Crystal record: Sn4S5Se3 (R3m)

The starting structure is that of SnS2 (Fd-3m), with 3/8 of the S replaced by Se in one ordered arrangement.

Method
VASP relaxed the cell in LDA, with PBE PAW potentials (S, Se, Sn_d), a 450 eV cutoff, Gaussian smearing of 0.02 eV. That geometry also served for the hybrid HSE06@PBE (GPAW). A copy was also relaxed with the machine-learned potential MACE-MPA-0.

Computing times, on virtual CPUs of a shared server
Method | k-points | One run
LDA (VASP) | 4×4×4 | not given
GLLB-SC (GPAW) | 4×4×4 | 5.2 min on 2 CPUs
HSE06@PBE (GPAW) | 3×3×3 | 5.9 min on 4 CPUs
MACE-MPA-0 | n/a | under 1 s on 1 CPU
One run is the wall time to compute the 12-atom cell from scratch, at fixed geometry with those k-points, plus any analysis of its bands, orbitals and charges, which differs between methods.

The formation energy's elemental references include the S8 molecule.

Structure
The crystal is trigonal (R3m). Its primitive cell in POSCAR format:
Sn4S5Se3
1.0
-3.6785 -2.1238 -6.0641
0 4.2475 -6.0641
3.6785 -2.1238 -6.0641
S Se Sn
5 3 4
Direct
0.3786 0.8674 0.3786
0.3786 0.3786 0.8674
0.8674 0.3786 0.3786
0.3794 0.3794 0.3794
0.8716 0.8716 0.8716
0.8815 0.3586 0.8815
0.8815 0.8815 0.3586
0.3586 0.8815 0.8815
0.6245 0.1298 0.6245
0.6245 0.6245 0.1298
0.1298 0.6245 0.6245
0.6239 0.6239 0.6239

Properties
Property | Method and value
Band gap (eV) | LDA gives 0.36, HSE06@PBE gives 1.17
Formation energy (eV/atom) | LDA gives −0.433, MACE-MPA-0 gives −0.377
Volume per atom (Å³) | LDA gives 23.69, MACE-MPA-0 gives 25.42
Bulk modulus (GPa) | MACE-MPA-0 gives 35
Harmonic-mean electron mass (m_e) | LDA gives 0.313

In LDA the gap is indirect; the valence edge is mainly Se p and S p; the conduction edge is mainly Sn s and S p.

Experiment
A sample of this composition has been made, with a cell that fits P-3m1 (Lin et al., 2021).

Stability
At 0 K, MACE-MPA-0 finds no imaginary vibration at the zone centre.